Crystal record: HfRu2TiO8 (Cmmm)

HfRu2TiO8 was modelled from HfZr2TiO8 (Cmmm; itself made from HfZrO4 by substitution) by replacing Zr by Ru.

The geometry is from r2SCAN (VASP, 520 eV cutoff) under symmetry constraints. Values from the machine-learned potential PET-OMAD-S and LDA (Quantum ESPRESSO) follow a separate relaxation.

Computing times, on virtual CPUs of a shared Intel Xeon server
Method | k-points | One run
r2SCAN (VASP) | 6×6×5 | not given
LDA (Quantum ESPRESSO) | 6×6×5 | 1.7 min on 6 CPUs
v2-sregTM (VASP) | 6×6×5 | not given
HSE06 (VASP) | 4×4×3 | not given
PET-OMAD-S | n/a | under 1 s on 1 CPU
PBEsol+DMFT (w2dynamics) | 8×8×6 | not given
One run is the wall time to compute the 12-atom cell from scratch, at fixed geometry with those k-points, plus any analysis of its bands, orbitals and charges, which differs between methods. DMFT's k-points and times are for primitive cells, which can have fewer atoms, and one run covers its bands and all the iterations of its loop.

The density of states is a broadened average over interpolated bands, and can be 20% or more from the value at the Fermi level itself.

data_HfRu2TiO8
_symmetry_space_group_name_H-M 'Cmmm'
_symmetry_Int_Tables_number 65
_cell_length_a 6.556
_cell_length_b 6.584
_cell_length_c 6.14
_cell_angle_alpha 90
_cell_angle_beta 90
_cell_angle_gamma 90
loop_
_atom_site_label
_atom_site_fract_x
_atom_site_fract_y
_atom_site_fract_z
O1 0 0.1805 0
O2 0.304 0 0.2611
O3 0 0.1969 0.5
Ti1 0 0.5 0.5
Ru1 0 0 0.2589
Hf1 0 0.5 0

Formation energy (eV/atom): r2SCAN gives −2.304, LDA gives −2.421
Volume per atom (Å³): r2SCAN gives 11.04, PET-OMAD-S gives 10.94, LDA gives 10.67
Bulk modulus (GPa): r2SCAN gives 243, PET-OMAD-S gives 233
Density of states within 0.4 eV of E_F (states/eV per atom): r2SCAN gives 0.58, LDA gives 0.56
Shear modulus (GPa): r2SCAN gives 92, PET-OMAD-S gives 95
Debye temperature from elasticity (K): r2SCAN gives 544, PET-OMAD-S gives 553
Highest phonon at Γ (cm⁻¹): r2SCAN gives 783, PET-OMAD-S gives 806

It has no band gap in r2SCAN, and the states at the Fermi level are mainly Ru d and O p. Dynamical mean-field theory (PBEsol+DMFT in w2dynamics; U = 4.8 eV and J = 0.62 eV on Ru d; U = 4.6 eV and J = 0.57 eV on Ti d; a static U of 8 eV on O p) describes the paramagnet at 600 K. Such results depend on U and J, and some true Mott insulators stay metals. The paramagnet is a bad metal, in which d electrons of Ru scatter too strongly to form quasiparticles, so it has no mass enhancement. It has unscreened d moments of up to 1.6 μB.

At 0 K, r2SCAN finds it unstable, with imaginary vibration in a supercell of 24 atoms (down to 75i cm⁻¹), though PBEsol in the program VASP finds no imaginary vibration at the zone centre.